Crystal record: SrPbZr2O6 (I-42m)

This crystal was built from SrPbTi2O6 (I-42m; itself made from SrTiO3 by substitution) by replacing Ti by Zr.

We optimised the atoms and lattice with plane-wave PBEsol in VASP, keeping the symmetry. For comparison we relaxed it with the machine-learned potential MACE-MPA-0.

Computing times, on virtual CPUs of a shared server
Method | k-points | One run
PBEsol (VASP) | 6×6×6 | 4.5 min on 1 CPU
MACE-MPA-0 | n/a | under 1 s on 1 CPU
One run is the wall time to compute the 10-atom cell from scratch, at fixed geometry with those k-points, plus any analysis of its bands, orbitals and charges, which differs between methods.

A machine-learned potential finds that this structure, once disturbed, distorts and gains at least 10 meV per atom. Spin-orbit coupling is left out of the properties listed below, though the crystal holds Pb.

The crystal is tetragonal (I-42m). Its primitive cell in extended XYZ format, in Å:
10
Lattice="-2.8789 2.8789 4.1761 2.8789 -2.8789 4.1761 2.8789 2.8789 -4.1761" pbc="T T T"
O 1.775 1.775 2.115
O 1.104 -1.104 2.061
O -1.104 1.104 2.061
O 1.104 1.104 6.292
O 0 2.879 0
O 2.879 0 0
Zr 0 2.879 2.088
Zr 2.879 0 2.088
Sr 0 0 0
Pb 0 0 4.176

Sr has 8 O at 2.59 to 2.88 Å; Zr has 6 O at 2.09 Å; Pb has 8 O at 2.63 to 2.88 Å.

Property | PBEsol | MACE-MPA-0
Band gap (eV) | 3.34 | n/a
Formation energy (eV/atom) | −2.985 | −2.988
Volume per atom (Å³) | 13.84 | 14.53

In PBEsol the gap is nearly direct; the valence edge is mainly O p; the conduction edge is mainly Pb p and Zr d.

At 0 K, MACE-MPA-0 finds it unstable, with imaginary vibration at the zone centre (down to 92i cm⁻¹).